Relaxed structures: NbSiC2

The amount of Al in NbSiC2 was varied, by putting it in place of one Si atom in cells of 28 and 16 atoms. In each cell the atoms and the lattice relaxed.

Al substituting for Si in NbSiC2 (R3m), 14.3% Al, relaxed in PBEsol (GPAW):
{"group": "R3", "cell": {"a": 8.499, "c": 16.457}, "sites": [["Al", "3a", 0, 0, 0.8423], ["C", "3a", 0, 0, 0.2059], ["C", "3a", 0, 0, 0.7158], ["C", "9b", 0.0453, 0.2359, 0.3898], ["C", "9b", 0.0509, 0.2526, 0.8757], ["C", "9b", 0.1403, 0.7102, 0.2066], ["C", "9b", 0.1421, 0.7149, 0.7222], ["Nb", "3a", 0, 0, 0.3362], ["Nb", "9b", 0.0481, 0.2384, 0.0032], ["Nb", "9b", 0.1422, 0.7161, 0.3369], ["Si", "9b", 0.0435, 0.236, 0.508], ["Si", "9b", 0.1434, 0.7134, 0.841]]}

Al substituting for Si in NbSiC2 (R3m), 25% Al, relaxed in PBEsol (GPAW):
{"group": "R3m", "cell": {"a": 6.468, "c": 16.361}, "sites": [["Al", "3a", 0, 0, 0.6276], ["C", "3a", 0, 0, 0.5012], ["C", "3a", 0, 0, 0.9919], ["C", "9b", 0.0133, 0.5067, 0.9948], ["C", "9b", 0.1683, 0.3366, 0.8411], ["Nb", "3a", 0, 0, 0.1226], ["Nb", "9b", 0.1675, 0.3351, 0.4556], ["Si", "9b", 0.1685, 0.3369, 0.9607]]}
